Computed properties of MgPb5Se3Te3 (P3m1)

MgPb5Se3Te3 was modelled from MgCd5Se3Te3 (P3m1; itself made from CdTe by substitution) by replacing Cd by Pb.

The DFT code relaxed the cell in PBEsol, with the DFT code's soft PAW datasets, plane waves to 420 eV, Gaussian smearing of 0.02 eV. That geometry also served for the hybrid HSEsol. A copy was also relaxed with r2SCAN+SOC.

Computing times, on virtual CPUs of a shared Intel Xeon (Granite Rapids) server
Method | k-points | One run
PBEsol | 6×6×1 | 1.8 min on 1 CPU
r2SCAN+SOC | 6×6×1 | 1.7 min on 12 CPUs
HSEsol | 3×3×1 | 2.8 min on 2 CPUs
One run is the wall time to compute the 12-atom cell from scratch, at fixed geometry with those k-points, plus any analysis of its bands, orbitals and charges, which differs between methods.

The cell's proportions changed by 31% as it relaxed. A machine-learned potential finds that this structure, once disturbed, distorts and gains at least 72 meV per atom. The HSEsol k-mesh misses a band edge, which was reached by a step of 0.56 eV along the PBEsol bands. In PBEsol, the conduction edge lies off the points of symmetry and was only roughly located, which at times puts the electron mass 10% or more off.

data_MgPb5Se3Te3
_symmetry_space_group_name_H-M 'P3m1'
_symmetry_Int_Tables_number 156
_cell_length_a 4.35
_cell_length_b 4.35
_cell_length_c 27.894
_cell_angle_alpha 90
_cell_angle_beta 90
_cell_angle_gamma 120
loop_
_atom_site_label
_atom_site_fract_x
_atom_site_fract_y
_atom_site_fract_z
Mg1 0.3333 0.6667 0.163
Se1 0 0 0.1417
Se2 0 0 0.4446
Se3 0 0 0.7926
Pb1 0 0 0.0233
Pb2 0 0 0.3272
Pb3 0.3333 0.6667 0.4937
Pb4 0 0 0.6757
Pb5 0.3333 0.6667 0.8417
Te1 0.3333 0.6667 0.2679
Te2 0.3333 0.6667 0.6158
Te3 0.3333 0.6667 0.963

Method | Band gap (eV) | Formation energy (eV/atom) | Volume per atom (Å³) | Harmonic-mean electron mass (m_e)
PBEsol | 0.67 | −0.351 | 38.09 | 0.384
HSEsol | 1.09 | n/a | n/a | n/a
r2SCAN+SOC | 0.56 | −0.477 | 39.67 | 0.480

In PBEsol the gap is indirect; the valence edge is mainly Se p and Te p.

At 0 K, PBEsol finds a vibration that is very soft or unstable.